Relaxed structures: AgBC4N4

In AgBC4N4, one N atom in 16 was replaced by F or Cl. All runs used one cell of 40 atoms, in which the atoms and the lattice relaxed.

Cl substituting for N in AgBC4N4 (P-43m), 1 in 16, relaxed in HSE06:
40
Lattice="5.6555 5.7392 5.915 -5.7484 5.8096 -5.8873 -5.6849 -5.7143 5.9149" pbc="T T T"
B -2.935 2.974 -2.957
C -3.868 3.815 -1.992
C -2.05 7.749 -1.835
N -4.537 4.415 -1.281
N -1.384 7.036 -1.231
Ag -5.758 0.145 0.013
Ag -5.847 5.703 0.075
Cl -9.585 1.755 0.915
N -7.124 -1.092 1.377
N -4.437 1.403 1.394
N -1.157 4.355 1.413
N -4.514 7.076 1.383
N -7.127 4.429 1.468
C 1.846 7.782 2.021
C -7.749 -1.776 2.052
C -3.757 2.022 2.077
C -1.842 3.743 2.099
C 1.683 1.841 2.548
B -2.819 2.892 3.011
B 2.779 2.88 3.176
C -7.666 -3.657 3.833
C -3.743 -1.927 3.8
C -1.994 7.802 3.811
C -3.73 3.86 3.876
C -2.001 1.947 3.98
C 1.936 3.846 4.1
N -4.396 -1.271 4.476
N -4.409 4.539 4.502
N -1.329 7.145 4.475
N -1.424 1.257 4.69
N 1.283 4.541 4.738
Ag -5.669 -0.008 5.887
N -4.453 1.389 7.246
N 4.353 4.451 7.161
C 3.709 3.802 7.85
C 1.896 1.955 7.904
C -2.006 -1.982 8.106
B 2.816 2.892 8.792
N -1.336 1.406 10.381
Ag -0.285 -0.211 11.456

Cl substituting for N in AgBC4N4 (P-43m), 1 in 16, relaxed in PBEsol:
40
Lattice="5.5107 5.5854 5.7832 -5.6567 5.741 -5.7912 -5.566 -5.596 5.8428" pbc="T T T"
B -2.894 2.942 -2.888
C -3.84 3.77 -1.931
C -2.031 7.591 -1.785
N -4.53 4.368 -1.22
N -1.371 6.845 -1.19
Ag -5.701 0.16 0.001
Ag -5.785 5.612 0.067
Cl -9.462 1.801 0.878
N -7.002 -1 1.33
N -4.433 1.369 1.327
N -1.122 4.265 1.319
N -4.496 6.935 1.283
N -6.996 4.398 1.43
C -7.613 -1.686 2.035
C -3.737 1.977 2.025
C -1.808 3.662 2.032
C 1.763 7.581 1.959
C 1.635 1.751 2.505
B -2.784 2.829 2.955
B 2.724 2.805 3.141
C -3.67 -1.855 3.743
C -1.987 7.651 3.723
C -7.491 -3.55 3.827
C -3.676 3.808 3.82
C -1.974 1.872 3.915
C 1.843 3.741 4.048
N -4.34 -1.203 4.427
N -1.334 6.973 4.398
N -6.799 -4.226 4.462
N -4.353 4.503 4.45
N -1.397 1.164 4.626
N 1.144 4.423 4.674
Ag -5.577 -0.029 5.784
N 4.308 4.388 6.988
N -4.404 1.291 7.096
C 1.832 1.89 7.711
C 3.651 3.729 7.676
C -1.953 -1.936 8.008
B 2.749 2.82 8.605
Ag -0.244 -0.189 11.268

Cl substituting for N in AgBC4N4 (P-43m), 1 in 16, relaxed in r2SCAN:
40
Lattice="5.3474 5.7337 5.7725 -5.4912 5.8473 -5.7338 -5.5217 -5.6982 5.9022" pbc="T T T"
B -2.922 3.052 -2.877
C -3.872 3.828 -1.875
C -2.232 7.57 -1.74
N -1.624 6.747 -1.206
N -4.55 4.385 -1.131
Ag -5.603 0.22 0.156
Ag -5.745 5.59 0.314
Cl -9.165 1.79 0.953
N -1.249 10.318 1.132
N -4.241 1.492 1.399
N -0.782 4.234 1.443
N -4.385 7.086 1.369
N -6.99 -0.897 1.508
N -6.924 4.458 1.801
C -1.905 9.684 1.832
C -3.73 7.836 1.946
C 1.584 7.875 1.909
C -3.543 2.1 2.083
C -1.513 3.679 2.138
C -7.601 -1.622 2.161
C 1.356 1.878 2.384
B -2.807 8.805 2.793
B -2.585 2.931 3.032
B 2.434 2.813 3.204
C -3.561 -1.836 3.662
C -1.893 7.9 3.718
C -3.464 3.987 3.824
C -7.458 -3.572 3.853
C -1.916 1.943 4.068
C 1.618 3.729 4.195
N -4.216 -1.17 4.334
N -4.131 4.722 4.405
N -1.268 7.209 4.392
N -1.492 1.2 4.836
N 1 4.413 4.885
Ag -5.771 5.726 5.446
Ag -5.492 -0.045 5.755
N -4.513 1.51 7.071
C -2.105 -2.001 8.246
N -1.402 1.478 10.218
